Mo2NbGe6 (C222)

This crystal was modelled from Ta2NbGe6 (C222; itself made from TaGe2 by substitution) by replacing Ta by Mo.

Quantum ESPRESSO relaxed the cell in PBE, with GBRV 1.5 ultrasoft PBE pseudopotentials, cutoffs of 50 Ry for the orbitals and 400 Ry for the density, and Gaussian smearing of 0.1 eV. A copy was also relaxed with the machine-learned potential PET-OMat-S.

Computing times, on virtual CPUs of a shared server
Method | k-points | One run
PBE (Quantum ESPRESSO) | 7×7×4 | 3 min on 4 CPUs
r2SCAN (GPAW) | 7×7×4 | not given
PET-OMat-S | n/a | under 1 s on 1 CPU
One run is the wall time to compute the 9-atom cell from scratch, at fixed geometry with those k-points, plus any analysis of its bands, orbitals and charges, which differs between methods.

The density of states is a broadened average over interpolated bands, and can be 20% or more from the value at the Fermi level itself.

The crystal is orthorhombic, C222 (No. 21), with a = 4.926 Å, b = 8.481 Å, c = 6.771 Å. Its sites are Ge 4h (0, 0.334, 1/2), 8l (0.248, 0.584, 0.165); Nb 2d (0, 0, 1/2); Mo 4k (1/4, 1/4, 0.166).

At 0 K, PET-OMat-S finds no imaginary vibration in a supercell of 72 atoms.

Formation energy (eV/atom): PBE gives −0.178, PET-OMat-S gives −0.169
Volume per atom (Å³): PBE gives 15.71, PET-OMat-S gives 15.80
Bulk modulus (GPa): PET-OMat-S gives 149
Density of states at E_F (states/eV per atom): PBE gives 0.40

It has no band gap in PBE, and the states at the Fermi level are mainly Mo d and Nb d.